Relaxed structures from a DFT study of Bi on Sn's site in SnO2 (P42/mnm)

They can include metastable forms and reference structures, such as a clean host or a free molecule. Learned potentials proposed many of the starting structures, and made any amorphous part.

A periodic cell (BiO48Sn23, charge +1), relaxed in r2SCAN:
72
Lattice="9.5187 0 0 0 9.5187 0 0 0 9.6027" pbc="T T T"
O 3.837 0.928 1.597
O 8.576 0.934 1.635
Sn 2.407 2.406 1.621
Sn 7.11 2.41 1.601
O 0.931 3.839 1.597
O 5.674 3.848 1.599
O 3.847 5.672 1.6
O 8.589 5.679 1.598
Sn 2.409 7.11 1.601
Sn 7.114 7.113 1.62
O 0.941 8.584 1.635
O 5.685 8.591 1.597
Sn 0 0 3.231
Sn 4.761 -0.001 3.2
O 1.452 1.456 3.191
O 6.217 1.458 3.196
O 3.309 3.307 3.215
O 8.063 3.3 3.196
Sn 0.001 4.759 3.2
Sn 4.76 4.76 3.211
O 1.457 6.218 3.196
O 6.212 6.212 3.215
O 3.303 8.061 3.196
O 8.067 8.064 3.192
O 3.831 0.92 4.8
O 8.59 0.929 4.801
Sn 2.374 2.373 4.8
Sn 7.134 2.386 4.8
O 0.921 3.831 4.8
O 5.686 3.835 4.8
O 3.835 5.684 4.8
O 8.599 5.686 4.8
Sn 2.386 7.133 4.8
Sn 7.147 7.146 4.8
O 0.931 8.591 4.8
O 5.689 8.599 4.8
Sn 0.001 0 6.369
Sn 4.76 0 6.399
O 1.454 1.454 6.408
O 6.217 1.458 6.403
O 3.309 3.308 6.384
O 8.063 3.3 6.404
Sn 0.001 4.76 6.399
Sn 4.76 4.76 6.389
O 1.457 6.218 6.404
O 6.212 6.211 6.385
O 3.303 8.062 6.403
O 8.068 8.063 6.408
O 3.837 0.928 8.002
O 8.579 0.934 7.964
Sn 2.408 2.407 7.979
Sn 7.11 2.409 7.999
O 0.931 3.838 8.002
O 5.673 3.847 8.001
O 3.847 5.672 8
O 8.588 5.679 8.002
Sn 2.41 7.11 7.998
Sn 7.114 7.113 7.979
O 0.942 8.583 7.965
O 5.684 8.591 8.002
Bi 0.001 0 9.601
Sn 4.76 0 9.601
O 6.233 1.446 9.602
O 1.478 1.486 9.601
O 3.306 3.303 9.601
O 8.076 3.284 9.601
Sn 0.001 4.76 9.6
Sn 4.76 4.76 9.601
O 1.448 6.232 9.6
O 6.214 6.217 9.601
O 8.046 8.03 9.599
O 3.287 8.072 9.601

A periodic cell (BiO48Sn23, charge -1), relaxed in r2SCAN:
72
Lattice="9.5187 0 0 0 9.5187 0 0 0 9.6027" pbc="T T T"
O 3.851 0.934 1.605
Sn 2.417 2.416 1.61
Sn 7.12 2.4 1.619
O 5.68 3.841 1.609
O 0.936 3.852 1.605
O 3.841 5.677 1.611
O 8.584 5.666 1.605
Sn 2.401 7.119 1.618
Sn 7.104 7.103 1.609
O 5.67 8.586 1.605
O 8.528 0.987 1.783
O 0.991 8.531 1.779
Sn 0.002 -0.001 3.23
Sn 4.76 0.001 3.205
O 1.47 1.468 3.196
O 6.158 1.497 3.221
O 3.315 3.311 3.218
O 8.026 3.359 3.221
Sn 0.001 4.76 3.206
Sn 4.762 4.758 3.211
O 1.492 6.162 3.221
O 6.207 6.207 3.218
O 3.359 8.027 3.22
O 8.053 8.047 3.196
O 3.811 0.905 4.801
O 8.585 0.933 4.8
Sn 2.369 2.368 4.8
Sn 7.131 2.388 4.8
O 0.908 3.811 4.799
O 5.68 3.842 4.801
O 3.841 5.678 4.798
O 8.613 5.707 4.801
Sn 2.389 7.131 4.799
Sn 7.152 7.15 4.8
O 0.936 8.585 4.801
O 5.71 8.614 4.799
Sn 0 0.001 6.371
Sn 4.761 -0.001 6.394
O 1.467 1.471 6.404
O 6.162 1.493 6.379
O 3.314 3.312 6.381
O 8.029 3.356 6.379
Sn 0.002 4.758 6.394
Sn 4.759 4.761 6.389
O 1.496 6.159 6.378
O 6.206 6.208 6.381
O 3.363 8.023 6.378
O 8.051 8.05 6.404
O 8.528 0.988 7.821
O 0.991 8.53 7.816
O 3.851 0.933 7.995
Sn 2.417 2.416 7.989
Sn 7.119 2.4 7.981
O 5.68 3.842 7.989
O 0.937 3.852 7.995
O 3.84 5.678 7.991
O 8.584 5.666 7.995
Sn 2.401 7.119 7.98
Sn 7.103 7.102 7.989
O 5.67 8.585 7.995
Bi 0.002 0 9.601
Sn 4.76 0 9.601
O 6.226 1.452 9.601
O 1.57 1.572 9.601
O 3.348 3.345 9.601
O 8.07 3.291 9.601
Sn 0.001 4.76 9.601
Sn 4.761 4.76 9.601
O 1.451 6.228 9.601
O 6.173 6.175 9.601
O 7.952 7.947 9.6
O 3.294 8.068 9.601

A periodic cell (BiO48Sn23, atomic moments summing to 0.9 μB), relaxed in r2SCAN:
72
Lattice="9.5187 0 0 0 9.5187 0 0 0 9.6027" pbc="T T T"
O 3.845 0.932 1.6
Sn 2.412 2.412 1.615
Sn 7.117 2.402 1.61
O 0.935 3.846 1.6
O 5.678 3.844 1.604
O 3.843 5.675 1.605
O 8.586 5.673 1.6
Sn 2.404 7.116 1.61
Sn 7.108 7.107 1.615
O 5.675 8.587 1.6
O 8.559 0.958 1.702
O 0.962 8.56 1.7
Sn 0.001 -0.001 3.232
Sn 4.76 0 3.202
O 1.462 1.462 3.193
O 6.192 1.474 3.208
O 3.312 3.309 3.217
O 8.047 3.326 3.207
Sn 0.001 4.76 3.202
Sn 4.76 4.759 3.21
O 1.472 6.195 3.207
O 6.209 6.209 3.217
O 3.327 8.046 3.207
O 8.06 8.056 3.193
O 3.824 0.914 4.8
O 8.588 0.931 4.799
Sn 2.371 2.37 4.8
Sn 7.134 2.386 4.8
O 0.916 3.824 4.799
O 5.683 3.838 4.8
O 3.838 5.681 4.8
O 8.604 5.695 4.8
Sn 2.387 7.133 4.8
Sn 7.149 7.149 4.8
O 0.933 8.588 4.8
O 5.697 8.604 4.799
Sn 0.001 0.001 6.367
Sn 4.761 0 6.397
O 1.461 1.462 6.407
O 6.194 1.473 6.392
O 3.312 3.31 6.383
O 8.049 3.324 6.392
Sn 0.001 4.759 6.397
Sn 4.76 4.76 6.389
O 1.474 6.193 6.392
O 6.208 6.21 6.383
O 3.328 8.045 6.392
O 8.059 8.057 6.407
O 8.559 0.958 7.899
O 0.962 8.561 7.897
O 3.846 0.932 7.999
Sn 2.413 2.412 7.985
Sn 7.117 2.403 7.99
O 0.934 3.846 7.999
O 5.678 3.844 7.995
O 3.843 5.675 7.995
O 8.586 5.672 7.999
Sn 2.403 7.117 7.989
Sn 7.108 7.107 7.985
O 5.676 8.587 7.999
Bi 0.001 0 9.601
Sn 4.76 0 9.601
O 6.234 1.446 9.601
O 1.524 1.526 9.601
O 3.326 3.324 9.601
O 8.075 3.284 9.601
Sn 0.001 4.759 9.601
Sn 4.76 4.759 9.601
O 1.446 6.235 9.601
O 6.194 6.196 9.601
O 7.997 7.992 9.601
O 3.287 8.073 9.601

A periodic cell (BiO96Sn47, charge +1), relaxed in r2SCAN:
144
Lattice="-9.5187 -9.5187 0 9.5187 -9.5187 0 0 -9.5187 9.6027" pbc="T T T"
O 1.474 -17.56 0
O -1.439 -15.757 0
Sn 0.005 -14.278 0
O -3.308 -12.826 0
O 1.46 -12.828 0
O -6.236 -10.959 0
O -1.457 -10.976 0
O 3.31 -10.979 0
Sn -4.758 -9.514 0
Sn 0 -9.519 0
Sn 4.758 -9.524 0
O -3.31 -8.059 0
O 1.457 -8.062 0
O 6.235 -8.078 0
O -6.217 -6.218 0
O -1.46 -6.21 0
O 3.308 -6.211 0
Sn -4.759 -4.76 0
Sn -0.006 -4.76 0
Sn 4.759 -4.759 0
O -3.301 -3.301 0
O 1.44 -3.282 0
O -1.473 -1.479 0
Bi 0 0 0
O -0.937 -18.105 1.64
Sn -2.406 -16.632 1.604
Sn 2.403 -16.634 1.625
O -3.842 -15.195 1.599
O 0.928 -15.21 1.601
O -5.677 -13.361 1.6
O -0.928 -13.363 1.598
O 3.837 -13.357 1.601
Sn -7.113 -11.925 1.604
Sn -2.382 -11.901 1.597
Sn 2.381 -11.9 1.599
Sn 7.116 -11.922 1.625
O -8.582 -10.452 1.64
O -3.843 -10.447 1.598
O 0.927 -10.446 1.594
O 5.692 -10.446 1.6
O -5.692 -8.591 1.6
O -0.927 -8.592 1.593
O 3.843 -8.591 1.598
Sn -2.381 -7.138 1.599
Sn 2.382 -7.137 1.597
O -3.837 -5.682 1.601
O 0.928 -5.675 1.598
O -0.928 -3.828 1.601
O -1.451 -20.491 3.2
O -3.301 -17.583 3.199
O 1.452 -17.584 3.201
O -6.213 -15.732 3.198
O -1.454 -15.738 3.199
O 3.308 -15.73 3.219
Sn -4.759 -14.278 3.208
Sn 0.002 -14.278 3.201
Sn 4.759 -14.278 3.203
O -8.065 -12.819 3.199
O -3.306 -12.824 3.197
O 1.458 -12.826 3.199
O 6.211 -12.827 3.219
O -6.218 -10.973 3.199
O -1.454 -10.973 3.192
O 3.308 -10.977 3.199
Sn -4.759 -9.517 3.201
Sn 0 -9.519 3.18
Sn 4.759 -9.521 3.201
O -3.308 -8.061 3.199
O 1.454 -8.065 3.193
O -1.458 -6.212 3.199
Sn -0.002 -4.76 3.201
Sn 0 -19.038 3.252
O -0.923 -22.87 4.803
Sn -2.376 -21.414 4.812
O -3.831 -19.96 4.802
O 0.928 -19.965 4.821
O -0.928 -18.11 4.821
O 3.832 -18.115 4.803
Sn -2.383 -16.655 4.806
Sn 2.376 -16.661 4.813
Sn 7.135 -16.654 4.797
O -3.835 -15.203 4.801
O 0.923 -15.206 4.803
O 5.684 -15.203 4.801
O -5.684 -13.354 4.801
O -0.923 -13.351 4.8
O 3.835 -13.354 4.801
Sn -7.136 -11.902 4.806
Sn -2.377 -11.896 4.79
Sn 2.383 -11.902 4.797
O -3.832 -10.442 4.8
O 0.928 -10.446 4.781
O -0.928 -8.592 4.782
O 3.831 -8.597 4.8
Sn 2.376 -7.143 4.79
O 0.923 -5.687 4.8
Sn 0.001 -23.797 6.401
O 1.458 -22.345 6.404
O -1.454 -20.492 6.41
O 3.308 -20.496 6.404
Sn -4.759 -19.036 6.401
Sn 0 -19.038 6.422
Sn 4.759 -19.039 6.401
O -3.308 -17.58 6.404
O 1.454 -17.583 6.41
O 6.218 -17.583 6.404
O -6.211 -15.73 6.383
O -1.458 -15.73 6.404
O 3.305 -15.732 6.405
O 8.064 -15.738 6.404
Sn -4.759 -14.278 6.4
Sn -0.002 -14.279 6.401
Sn 4.759 -14.278 6.394
O -3.308 -12.827 6.383
O 1.454 -12.819 6.404
O 6.213 -12.824 6.405
O -1.452 -10.972 6.402
O 3.301 -10.974 6.404
Sn 0 -9.519 6.351
O 1.452 -8.066 6.402
O 0.928 -24.729 8.002
O -0.928 -22.881 8.005
O 3.837 -22.875 8.002
Sn -2.382 -21.419 8.006
Sn 2.381 -21.419 8.004
O -3.843 -19.965 8.004
O 0.927 -19.965 8.009
O 5.692 -19.965 8.002
O -5.692 -18.11 8.002
O -0.927 -18.111 8.009
O 3.843 -18.11 8.004
O 8.581 -18.105 7.963
Sn -2.381 -16.656 8.004
Sn 2.382 -16.656 8.006
Sn -7.115 -16.634 7.978
Sn 7.112 -16.632 7.998
O -3.837 -15.2 8.002
O 0.928 -15.194 8.004
O 5.677 -15.195 8.003
O 3.842 -13.361 8.003
O -0.928 -13.347 8.002
Sn -2.403 -11.922 7.978
Sn 2.406 -11.924 7.998
O 0.936 -10.453 7.963

A periodic cell (BiO96Sn47, charge -1), relaxed in r2SCAN:
144
Lattice="-9.5187 -9.5187 0 9.5187 -9.5187 0 0 -9.5187 9.6027" pbc="T T T"
O 1.568 -17.466 0
O -1.444 -15.753 0
Sn 0.002 -14.288 0
O -3.309 -12.827 0
O 1.455 -12.826 0
O -6.234 -10.963 0.001
O -1.455 -10.974 0
O 3.307 -10.975 0
Sn -4.769 -9.517 0
Sn 0 -9.519 0
Sn 4.769 -9.521 0
O -3.308 -8.063 0
O 1.455 -8.064 0
O 6.233 -8.074 -0.001
O -6.173 -6.173 0
O -1.456 -6.212 0
O 3.308 -6.211 0
Sn -4.759 -4.76 0
Sn 4.759 -4.76 0
Sn -0.002 -4.75 0
O -3.346 -3.346 0
O 1.444 -3.285 0
O -1.568 -1.572 0
Bi 0 0 0
Sn -2.392 -16.646 1.622
Sn 2.416 -16.622 1.617
O -3.84 -15.198 1.599
O 0.931 -15.186 1.612
O -5.68 -13.359 1.599
O -0.93 -13.353 1.594
O 3.832 -13.351 1.613
Sn -7.127 -11.91 1.623
Sn -2.382 -11.901 1.597
Sn 2.384 -11.903 1.598
Sn 7.103 -11.935 1.617
O -3.834 -10.449 1.594
O 0.929 -10.447 1.586
O 5.667 -10.449 1.612
O -5.668 -8.589 1.613
O -0.929 -8.59 1.586
O 3.834 -8.589 1.593
Sn -2.385 -7.135 1.599
Sn 2.382 -7.137 1.597
O -3.832 -5.686 1.613
O 0.93 -5.684 1.594
O -0.932 -3.853 1.613
O -0.982 -18.061 1.794
O -8.54 -10.499 1.796
O -1.469 -20.507 3.214
O 1.468 -17.568 3.213
O -3.356 -17.546 3.228
O -6.213 -15.733 3.198
O -1.492 -15.682 3.227
O 3.315 -15.723 3.22
Sn -4.76 -14.278 3.208
Sn -0.007 -14.272 3.204
Sn 4.759 -14.278 3.203
O -8.027 -12.875 3.228
O -3.305 -12.824 3.199
O 1.453 -12.824 3.195
O 6.203 -12.834 3.221
O -6.162 -11.012 3.228
O -1.455 -10.975 3.188
O 3.305 -10.972 3.195
Sn -4.753 -9.526 3.204
Sn 0 -9.519 3.17
Sn 4.753 -9.512 3.204
O -3.306 -8.066 3.195
O 1.455 -8.064 3.188
O -1.453 -6.214 3.196
Sn 0.007 -4.766 3.204
Sn -0.001 -19.038 3.264
O -0.919 -22.863 4.797
Sn -2.377 -21.415 4.808
O -3.826 -19.956 4.797
O 3.824 -18.12 4.797
Sn -2.384 -16.654 4.81
Sn 2.376 -16.661 4.808
O -3.837 -15.2 4.805
O 0.918 -15.213 4.797
O 5.681 -15.2 4.798
O -5.681 -13.356 4.805
O 3.837 -13.357 4.798
O -0.919 -13.344 4.805
Sn -7.135 -11.903 4.811
Sn -2.377 -11.896 4.795
Sn 2.384 -11.903 4.792
O -3.824 -10.437 4.806
O 0.929 -10.447 4.75
O -0.929 -8.59 4.75
O 3.825 -8.6 4.805
Sn -2.384 -7.135 4.792
Sn 2.377 -7.142 4.795
O 0.919 -5.693 4.805
O 0.929 -19.967 4.853
O -0.93 -18.109 4.853
Sn 0 -9.518 6.339
Sn -0.007 -23.791 6.399
O 1.452 -22.342 6.407
O -1.456 -20.493 6.415
O 3.306 -20.491 6.407
Sn -4.753 -19.045 6.399
Sn 0 -19.038 6.433
Sn 4.753 -19.03 6.399
O -3.305 -17.585 6.407
O 1.454 -17.582 6.415
O 6.161 -17.544 6.375
O -6.204 -15.723 6.382
O -1.453 -15.732 6.407
O 3.305 -15.733 6.404
O 8.027 -15.682 6.375
Sn -4.759 -14.278 6.399
Sn 0.007 -14.285 6.399
Sn 4.759 -14.278 6.395
O 1.492 -12.875 6.375
O -3.315 -12.834 6.382
O 6.213 -12.824 6.404
O -1.468 -10.989 6.39
O 3.355 -11.011 6.375
O 1.469 -8.05 6.389
O 8.539 -18.058 7.807
O 0.981 -10.497 7.809
O 0.931 -24.704 7.99
O -0.931 -22.872 8.009
O 3.832 -22.87 7.99
Sn -2.383 -21.42 8.006
Sn 2.384 -21.422 8.004
O -3.834 -19.968 8.009
O 0.929 -19.966 8.017
O 5.667 -19.968 7.99
O -5.667 -18.107 7.991
O -0.929 -18.109 8.017
O 3.834 -18.108 8.009
Sn -2.384 -16.654 8.004
Sn 2.382 -16.655 8.005
Sn -7.103 -16.622 7.986
Sn 7.127 -16.646 7.98
O -3.832 -15.205 7.99
O 0.93 -15.203 8.009
O 5.679 -15.198 8.004
O -0.931 -13.371 7.99
O 3.839 -13.359 8.004
Sn -2.416 -11.935 7.986
Sn 2.392 -11.911 7.981

A periodic cell (BiO48Sn23, charge +1), relaxed in HSE06:
72
Lattice="9.5187 0 0 0 9.5187 0 0 0 9.6027" pbc="T T T"
O 3.838 0.926 1.597
O 8.592 0.922 1.611
Sn 2.402 2.401 1.615
Sn 7.115 2.405 1.602
O 0.929 3.839 1.597
O 5.674 3.847 1.598
O 3.846 5.672 1.598
O 8.592 5.68 1.597
Sn 2.406 7.114 1.602
Sn 7.119 7.118 1.616
O 0.927 8.596 1.611
O 5.683 8.593 1.596
Sn 0.001 0 3.227
Sn 4.76 0 3.201
O 1.454 1.456 3.191
O 6.222 1.458 3.195
O 3.306 3.304 3.21
O 8.063 3.296 3.195
Sn 0.001 4.759 3.2
Sn 4.76 4.759 3.209
O 1.458 6.222 3.195
O 6.214 6.215 3.21
O 3.299 8.061 3.195
O 8.066 8.064 3.191
O 3.833 0.919 4.8
O 8.594 0.924 4.8
Sn 2.374 2.373 4.8
Sn 7.135 2.384 4.8
O 0.921 3.834 4.8
O 5.683 3.838 4.8
O 3.837 5.681 4.8
O 8.6 5.685 4.8
Sn 2.385 7.135 4.8
Sn 7.147 7.146 4.799
O 0.926 8.595 4.8
O 5.687 8.6 4.8
Sn 0.001 0 6.373
Sn 4.76 0.001 6.399
O 1.455 1.455 6.409
O 6.221 1.458 6.405
O 3.306 3.304 6.389
O 8.063 3.296 6.404
Sn 0.001 4.759 6.399
Sn 4.761 4.759 6.39
O 1.457 6.223 6.404
O 6.215 6.215 6.389
O 3.299 8.061 6.405
O 8.067 8.063 6.408
O 3.838 0.926 8.003
O 8.592 0.923 7.988
Sn 2.402 2.401 7.984
Sn 7.115 2.405 7.997
O 0.929 3.839 8.003
O 5.674 3.847 8.002
O 3.847 5.672 8.001
O 8.592 5.679 8.003
Sn 2.406 7.114 7.998
Sn 7.119 7.118 7.984
O 0.928 8.595 7.989
O 5.683 8.593 8.003
Bi 0.001 0.001 9.601
Sn 4.76 0.001 9.601
O 1.462 1.466 9.601
O 6.234 1.451 9.601
O 3.302 3.3 9.601
O 8.071 3.283 9.601
Sn 0.001 4.759 9.602
Sn 4.76 4.76 9.601
O 1.45 6.235 9.601
O 6.218 6.22 9.601
O 3.286 8.069 9.601
O 8.059 8.051 9.602

A periodic cell (BiO48Sn23, charge -1), relaxed in HSE06:
72
Lattice="9.5187 0 0 0 9.5187 0 0 0 9.6027" pbc="T T T"
Bi 0.001 0 -0.001
O 3.854 0.932 1.603
Sn 2.419 2.419 1.608
Sn 7.127 2.393 1.624
O 5.682 3.84 1.61
O 0.934 3.855 1.604
O 3.84 5.679 1.611
O 8.586 5.663 1.603
Sn 2.395 7.125 1.624
Sn 7.102 7.101 1.608
O 5.666 8.587 1.603
O 8.534 0.982 1.786
O 0.987 8.535 1.784
Sn 0.002 0 3.235
Sn 4.76 0 3.204
O 1.476 1.475 3.196
O 6.16 1.498 3.222
O 3.313 3.31 3.216
O 8.024 3.357 3.222
Sn 0.001 4.76 3.204
Sn 4.761 4.759 3.208
O 1.494 6.164 3.223
O 6.208 6.208 3.215
O 3.357 8.024 3.223
O 8.047 8.043 3.196
O 3.815 0.903 4.801
O 8.588 0.93 4.799
Sn 2.372 2.371 4.8
Sn 7.134 2.386 4.8
O 0.906 3.816 4.799
O 5.677 3.845 4.8
O 3.844 5.674 4.799
O 8.615 5.703 4.8
Sn 2.386 7.133 4.8
Sn 7.149 7.148 4.8
O 0.932 8.589 4.8
O 5.705 8.615 4.799
Sn 0.001 0 6.364
Sn 4.761 -0.001 6.395
O 1.474 1.476 6.404
O 6.163 1.494 6.377
O 3.312 3.311 6.384
O 8.027 3.354 6.377
Sn 0.002 4.759 6.395
Sn 4.76 4.76 6.391
O 1.497 6.161 6.377
O 6.207 6.209 6.384
O 3.36 8.021 6.378
O 8.045 8.044 6.403
O 8.534 0.983 7.816
O 0.985 8.536 7.814
O 3.855 0.932 7.996
Sn 2.42 2.418 7.992
Sn 7.125 2.394 7.976
O 5.681 3.84 7.989
O 0.934 3.855 7.997
O 3.839 5.679 7.99
O 8.587 5.663 7.996
Sn 2.394 7.126 7.976
Sn 7.102 7.101 7.992
O 5.666 8.587 7.997
Sn 4.76 0 9.601
O 6.233 1.453 9.601
O 1.575 1.577 9.601
O 3.35 3.347 9.601
O 8.069 3.285 9.601
Sn 0.001 4.759 9.601
Sn 4.76 4.759 9.601
O 1.452 6.233 9.601
O 6.171 6.172 9.601
O 7.946 7.941 9.601
O 3.288 8.066 9.601

A periodic cell (BiO48Sn23, net moment 1 μB), relaxed in HSE06:
72
Lattice="9.5187 0 0 0 9.5187 0 0 0 9.6027" pbc="T T T"
O 3.848 0.93 1.601
Sn 2.41 2.409 1.611
Sn 7.121 2.399 1.611
O 0.933 3.849 1.601
O 5.678 3.844 1.604
O 3.843 5.675 1.604
O 8.588 5.67 1.601
Sn 2.4 7.12 1.611
Sn 7.111 7.11 1.611
O 5.673 8.589 1.601
O 8.561 0.956 1.705
O 0.959 8.562 1.704
Sn 0.001 0 3.229
Sn 4.76 0 3.202
O 1.466 1.465 3.196
O 6.194 1.476 3.209
O 3.31 3.307 3.212
O 8.045 3.325 3.209
Sn 0.001 4.759 3.202
Sn 4.761 4.759 3.208
O 1.475 6.195 3.209
O 6.211 6.211 3.212
O 3.326 8.043 3.209
O 8.056 8.053 3.196
O 3.827 0.913 4.8
O 8.591 0.927 4.8
Sn 2.375 2.374 4.8
Sn 7.133 2.386 4.8
O 0.915 3.827 4.8
O 5.68 3.841 4.8
O 3.841 5.678 4.8
O 8.606 5.692 4.8
Sn 2.388 7.133 4.8
Sn 7.146 7.145 4.8
O 0.929 8.592 4.8
O 5.694 8.606 4.8
Sn 0.001 0 6.371
Sn 4.76 0 6.398
O 1.465 1.466 6.403
O 6.194 1.475 6.391
O 3.309 3.308 6.388
O 8.046 3.324 6.391
Sn 0.001 4.759 6.398
Sn 4.76 4.76 6.391
O 1.476 6.194 6.391
O 6.211 6.211 6.388
O 3.327 8.043 6.391
O 8.055 8.053 6.403
O 8.561 0.956 7.896
O 0.959 8.562 7.895
O 3.848 0.93 7.999
Sn 2.41 2.409 7.989
Sn 7.12 2.399 7.988
O 0.932 3.848 7.999
O 5.678 3.844 7.995
O 3.843 5.675 7.996
O 8.588 5.67 7.999
Sn 2.4 7.12 7.989
Sn 7.111 7.11 7.989
O 5.673 8.589 7.999
Bi 0.001 0 9.601
Sn 4.76 0 9.601
O 1.526 1.527 9.601
O 6.233 1.451 9.601
O 3.327 3.325 9.601
O 8.07 3.285 9.601
Sn 0.001 4.759 9.601
Sn 4.76 4.759 9.601
O 1.45 6.233 9.601
O 6.193 6.194 9.601
O 7.995 7.992 9.601
O 3.288 8.068 9.601

A periodic cell (BiO48Sn23, charge +1), relaxed in DD-RSH-CAM:
72
Lattice="9.5187 0 0 0 9.5187 0 0 0 9.6027" pbc="T T T"
Bi 0.001 0 -0.001
O 3.84 0.923 1.597
O 8.595 0.922 1.609
Sn 2.401 2.4 1.619
Sn 7.112 2.408 1.599
O 0.925 3.84 1.597
O 5.671 3.85 1.598
O 3.85 5.669 1.598
O 8.595 5.678 1.597
Sn 2.408 7.111 1.599
Sn 7.12 7.119 1.618
O 0.925 8.596 1.61
O 5.681 8.595 1.597
Sn 0.001 0 3.227
Sn 4.76 0 3.2
O 1.456 1.456 3.194
O 6.224 1.461 3.194
O 3.304 3.302 3.211
O 8.06 3.294 3.194
Sn 0.001 4.76 3.2
Sn 4.76 4.76 3.209
O 1.462 6.224 3.194
O 6.217 6.217 3.211
O 3.297 8.057 3.194
O 8.064 8.062 3.194
O 3.837 0.916 4.8
O 8.596 0.923 4.8
Sn 2.376 2.375 4.8
Sn 7.134 2.386 4.8
O 0.918 3.837 4.8
O 5.681 3.84 4.8
O 3.84 5.679 4.8
O 8.602 5.681 4.8
Sn 2.387 7.133 4.8
Sn 7.145 7.144 4.8
O 0.925 8.596 4.8
O 5.684 8.602 4.8
Sn 0.001 0 6.372
Sn 4.76 0 6.4
O 1.456 1.456 6.406
O 6.224 1.462 6.405
O 3.304 3.302 6.389
O 8.059 3.294 6.405
Sn 0.001 4.76 6.4
Sn 4.76 4.76 6.391
O 1.461 6.225 6.405
O 6.217 6.217 6.389
O 3.296 8.058 6.405
O 8.065 8.062 6.406
O 3.84 0.923 8.003
O 8.596 0.922 7.99
Sn 2.401 2.401 7.981
Sn 7.112 2.407 8.001
O 0.925 3.84 8.003
O 5.671 3.85 8.002
O 3.85 5.669 8.001
O 8.595 5.678 8.002
Sn 2.408 7.111 8.001
Sn 7.119 7.119 7.981
O 0.925 8.597 7.991
O 5.681 8.595 8.003
Sn 4.761 0 9.601
O 1.465 1.467 9.601
O 6.231 1.456 9.601
O 3.296 3.294 9.601
O 8.066 3.287 9.601
Sn 0.001 4.76 9.601
Sn 4.76 4.76 9.601
O 1.456 6.232 9.601
O 6.224 6.225 9.601
O 3.289 8.063 9.601
O 8.056 8.052 9.601

A periodic cell (BiO48Sn23, charge -1), relaxed in DD-RSH-CAM:
72
Lattice="9.5187 0 0 0 9.5187 0 0 0 9.6027" pbc="T T T"
Bi 0.001 0 -0.001
O 3.858 0.93 1.603
Sn 2.42 2.42 1.607
Sn 7.127 2.392 1.626
O 5.68 3.841 1.611
O 0.932 3.859 1.604
O 3.841 5.678 1.611
O 8.588 5.66 1.603
Sn 2.394 7.126 1.626
Sn 7.101 7.1 1.607
O 5.662 8.589 1.604
O 8.534 0.983 1.794
O 0.986 8.535 1.792
Sn 0.001 0 3.237
Sn 4.76 0 3.204
O 1.48 1.479 3.198
O 6.165 1.497 3.224
O 3.312 3.309 3.214
O 8.024 3.353 3.223
Sn 0.001 4.759 3.204
Sn 4.761 4.759 3.208
O 1.494 6.168 3.224
O 6.209 6.209 3.213
O 3.353 8.024 3.224
O 8.042 8.039 3.199
O 3.82 0.904 4.8
O 8.59 0.928 4.799
Sn 2.374 2.373 4.8
Sn 7.133 2.386 4.8
O 0.906 3.821 4.799
O 5.674 3.847 4.8
O 3.847 5.672 4.8
O 8.614 5.698 4.8
Sn 2.387 7.133 4.8
Sn 7.146 7.145 4.8
O 0.93 8.591 4.799
O 5.7 8.615 4.799
Sn 0.001 0 6.362
Sn 4.76 0 6.395
O 1.478 1.48 6.402
O 6.167 1.494 6.376
O 3.311 3.31 6.386
O 8.027 3.351 6.376
Sn 0.001 4.759 6.395
Sn 4.76 4.76 6.391
O 1.497 6.165 6.376
O 6.209 6.21 6.386
O 3.356 8.022 6.376
O 8.04 8.04 6.401
O 8.534 0.983 7.808
O 0.985 8.536 7.806
O 3.858 0.93 7.996
Sn 2.421 2.42 7.993
Sn 7.127 2.393 7.973
O 5.68 3.842 7.989
O 0.932 3.859 7.996
O 3.841 5.678 7.989
O 8.588 5.659 7.996
Sn 2.393 7.127 7.973
Sn 7.101 7.099 7.992
O 5.663 8.588 7.997
Sn 4.76 0 9.601
O 6.234 1.457 9.601
O 1.583 1.584 9.601
O 3.351 3.348 9.601
O 8.064 3.284 9.601
Sn 0.001 4.759 9.601
Sn 4.76 4.759 9.601
O 1.456 6.234 9.601
O 6.17 6.171 9.601
O 7.938 7.934 9.601
O 3.287 8.062 9.601

A periodic cell (BiO48Sn23, net moment 1 μB), relaxed in DD-RSH-CAM:
72
Lattice="9.5187 0 0 0 9.5187 0 0 0 9.6027" pbc="T T T"
O 3.851 0.928 1.601
Sn 2.409 2.408 1.609
Sn 7.121 2.399 1.612
O 5.676 3.845 1.604
O 0.93 3.851 1.601
O 3.845 5.674 1.605
O 8.59 5.668 1.601
Sn 2.399 7.12 1.612
Sn 7.112 7.111 1.609
O 5.67 8.591 1.601
O 8.564 0.953 1.705
O 0.956 8.565 1.704
Sn 0.001 0 3.23
Sn 4.76 0 3.202
O 1.469 1.469 3.198
O 6.197 1.477 3.209
O 3.308 3.306 3.209
O 8.043 3.322 3.209
Sn 0.001 4.759 3.202
Sn 4.761 4.759 3.208
O 1.476 6.198 3.209
O 6.213 6.213 3.209
O 3.323 8.042 3.209
O 8.052 8.05 3.199
O 3.83 0.912 4.8
O 8.594 0.924 4.8
Sn 2.377 2.376 4.8
Sn 7.133 2.387 4.8
O 0.914 3.83 4.8
O 5.677 3.844 4.8
O 3.844 5.675 4.8
O 8.607 5.688 4.8
Sn 2.388 7.132 4.8
Sn 7.143 7.142 4.8
O 0.927 8.595 4.8
O 5.69 8.607 4.8
Sn 0.001 0 6.37
Sn 4.76 0 6.398
O 1.468 1.469 6.401
O 6.197 1.477 6.39
O 3.307 3.306 6.391
O 8.044 3.321 6.39
Sn 0.001 4.759 6.397
Sn 4.76 4.76 6.391
O 1.477 6.197 6.391
O 6.213 6.213 6.391
O 3.324 8.041 6.391
O 8.052 8.05 6.401
O 8.564 0.954 7.895
O 0.956 8.565 7.894
O 3.851 0.928 7.999
Sn 2.409 2.408 7.99
Sn 7.121 2.399 7.987
O 5.676 3.845 7.995
O 0.93 3.851 7.999
O 3.845 5.674 7.995
O 8.59 5.667 7.998
Sn 2.4 7.12 7.987
Sn 7.112 7.111 7.991
O 5.67 8.591 7.999
Bi 0.001 0 9.601
Sn 4.76 0 9.601
O 1.528 1.529 9.601
O 6.233 1.456 9.601
O 3.326 3.324 9.601
O 8.065 3.285 9.601
Sn 0.001 4.759 9.601
Sn 4.76 4.759 9.601
O 1.455 6.234 9.601
O 6.194 6.195 9.601
O 7.993 7.99 9.601
O 3.287 8.063 9.601
